Monoclinic C6H9N3Se2 from first principles

C6H9N3Se2 was built from C6H9N3O2 (P21) by replacing O by Se.

Our DFT code relaxed the cell in rVV10, with our DFT code's soft PAW datasets, plane waves to 420 eV, Gaussian smearing of 0.02 eV. That geometry also served for the hybrid HSE06+D3(BJ) (VASP).

Computing times, on virtual CPUs of a shared AMD EPYC server
Method | k-points | One run
rVV10 (our DFT code) | 4×3×2 | 86 s on 1 CPU
r2SCAN+D3(BJ) (VASP) | 4×3×2 | not given
HSE06+D3(BJ) (VASP) | 3×2×2 | not given
HSE12s (VASP) | 3×2×2 | not given
One run is the wall time to compute the 40-atom cell from scratch, at fixed geometry with those k-points, plus any analysis of its bands, orbitals and charges, which differs between methods. Semilocal runs correct the energies, forces and stresses of HSE06+D3(BJ) (VASP) and HSE12s (VASP) for a coarse k-mesh, and a single run's time leaves them out.

An atom moved by 0.8 Å as the cell relaxed, so its bonds may not be those that it was built with. Relaxed with rVV10 (VASP) in place of rVV10 (our DFT code), this cell has proportions that differ by 3%, so its geometry is uncertain. The formation energy's elemental references include diamond-cubic C. The HSE06+D3(BJ) k-mesh is coarse, which can put its gap about 0.05 eV off.

The crystal is monoclinic, P21 (No. 4), with a = 6.394 Å, b = 7.714 Å, c = 10.484 Å, β = 91.4°. Its sites are H 2a (0.114, 0.390, 0.7393), 2a (0.059, 0.449, 0.8923), 2a (0.174, 0.255, 0.8682), 2a (0.368, 0.569, 0.3175), 2a (0.406, 0.200, 0.4964), 2a (0.511, 0.864, 0.1889), 2a (0.052, 0.412, 0.3995), 2a (0.723, 0.222, 0.2023), 2a (0.455, 0.183, 0.2281); C 2a (0.555, 0.002, 0.0150), 2a (0.659, 0.085, 0.3769), 2a (0.549, 0.128, 0.4843), 2a (0.381, 0.463, 0.8474), 2a (0.167, 0.478, 0.4601), 2a (0.612, 0.125, 0.2392); N 2a (0.165, 0.383, 0.8356), 2a (0.662, 0.060, 0.5864), 2a (0.164, 0.490, 0.5867); Se 2a (0.269, 0.007, 0.9805), 2a (0.242, 0.551, 0.1012).

Method | Band gap (eV) | Formation energy (eV/atom) | Volume per atom (Å³) | Harmonic-mean electron mass (m_e)
rVV10 | 1.05 | −0.033 | 12.92 | 1.637
HSE06+D3(BJ) | 1.85 | n/a | n/a | 1.521

In rVV10 the gap is direct; the valence edge is mainly Se p; the conduction edge is mainly C p and Se p. In VASP, rVV10 gives a volume per atom of 12.48 Å³ and a harmonic-mean electron mass of 2.276 m_e. The machine-learned potential SevenNet-0+D3(BJ) has no result, as it relaxes the crystal to another structure.

At 0 K, rVV10 finds a vibration that is very soft or unstable.